BeHg2TeSe2 (Cmc21)

This crystal was derived from BeHg2Te3 (Cmc21) by replacing 66.7% of the Te by Se in an ordered pattern.

Method
We optimised the atoms and lattice with plane-wave HSE06 in our DFT code, keeping the symmetry. For comparison we relaxed it with r2SCAN (our DFT code) and the machine-learned potential MACE-MPA-0+D3(BJ).

Computing times, on virtual CPUs of a shared Intel Xeon server
Method | k-points | One run
HSE06 (our DFT code) | 3×3×3 | 3.3 min on 2 CPUs
r2SCAN (our DFT code) | 4×4×3 | 2.5 min on 2 CPUs
LAK (VASP) | 4×4×3 | not given
HISS (our DFT code) | 3×3×3 | 3.7 min on 2 CPUs
MACE-MPA-0+D3(BJ) | n/a | under 1 s on 1 CPU
One run is the wall time to compute the 12-atom cell from scratch, at fixed geometry with those k-points, plus any analysis of its bands, orbitals and charges, which differs between methods. Semilocal runs correct the energies, forces and stresses of HSE06 (our DFT code) and HISS (our DFT code) for a coarse k-mesh, and a single run's time leaves them out.

Spin-orbit coupling is left out of the properties listed below, though the crystal holds Hg and Te. The HSE06 k-mesh is coarse, which can put its gap about 0.05 eV off.

Properties
Property | HSE06 | r2SCAN | MACE-MPA-0+D3(BJ)
Band gap (eV) | 1.15 | 0.72 | n/a
Formation energy (eV/atom) | −0.428 | −0.380 | −0.287
Volume per atom (Å³) | 26.39 | 26.54 | 26.17
Bulk modulus (GPa) | n/a | n/a | 56
Harmonic-mean electron mass (m_e) | n/a | 0.077 | n/a

In HSE06 the gap is direct. LDA in the program Quantum ESPRESSO disagrees on the band gap, giving 0.22 eV. Local-orbital LDA in the program GPAW disagrees on the band gap, giving 0.23 eV.

Stability
At 0 K, HSE06 finds no imaginary vibration at the zone centre. Its HSE06 energy of mixing from BeHg2Te3 and BeHg2Se3 in the Cmc21 structure is +14 meV/atom.

Structure
{"space_group": "Cmc21 (No. 36)", "abc_angstrom": [12.425, 7.333, 6.951], "angles": [90, 90, 90], "sites": [["Be", "4a", 0, 0.3224, 0.023], ["Te", "4a", 0, 0.6289, 0.169], ["Se", "8b", 0.1505, 0.1823, 0.1078], ["Hg", "8b", 0.1612, 0.1656, 0.4911]]}

Be has 2 Se at 2.21 and 2 Te at 2.47 to 2.49 Å; Hg has 3 Se at 2.67 to 2.72 and 1 Te at 2.80 Å.